Trigonal Mn3TeO6 from first principles

The starting structure is that of Ni3TeO6 (R3), with Ni replaced by Mn.

PBEsol: plane-wave DFT (VASP), gave the structure
PET-OMat-S: machine-learned potential, relaxed for itself
LAK: meta-GGA DFT (VASP), at the PBEsol geometry

Computing times, on virtual CPUs of a shared server
Method | k-points | One run
PBEsol (VASP) | 7×7×7 | 5.6 min on 2 CPUs
LAK (VASP) | 7×7×7 | 5.8 min on 6 CPUs
PET-OMat-S | n/a | under 1 s on 1 CPU
One run is the wall time to compute the 10-atom cell from scratch, at fixed geometry with those k-points, plus any analysis of its bands, orbitals and charges, which differs between methods.

Spin-orbit coupling is left out of the properties listed below, though the crystal holds Te. The formation energy's elemental references include antiferromagnetic fcc Mn. Bulk Mn3TeO6 was computed with one antiparallel order, which can lower its symmetry. At its relaxed geometry under PBEsol, the parallel order ends about 120 meV per magnetic atom higher, and no other order was tried.

The crystal is trigonal (R3). Its primitive cell in extended XYZ format, in Å:
10
Lattice="2.6539 1.5322 4.6559 -2.6539 1.5322 4.6559 0 -3.0644 4.6559" pbc="T T T"
O 0.967 1.704 7.712
O -1.96 -0.015 7.712
O 0.993 -1.69 7.712
O 1.55 -0.04 5.314
O -0.809 -1.322 5.314
O -0.741 1.362 5.314
Mn 0 0 13.927
Mn 0 0 10.881
Mn 0 0 7.048
Te 0 0 4.052

At 0 K, PET-OMat-S finds no imaginary vibration in a supercell of 80 atoms.

Property | Method and value
Band gap (eV) | PBEsol gives 0.00, LAK gives 0.50
Formation energy (eV/atom) | PBEsol gives −1.305
Spin moment per atom (μB) | PBEsol gives 0.50, LAK gives 0.51
Volume per atom (Å³) | PBEsol gives 11.36, PET-OMat-S gives 12.19
Bulk modulus (GPa) | PET-OMat-S gives 129

It has no band gap in PBEsol, and the states at the Fermi level are mainly Mn d and O p. In Quantum ESPRESSO, PBEsol gives a formation energy of −1.180 eV/atom.

A sample of this composition has been made, with a cell that fits R-3 (quoted by Singh et al., 2014).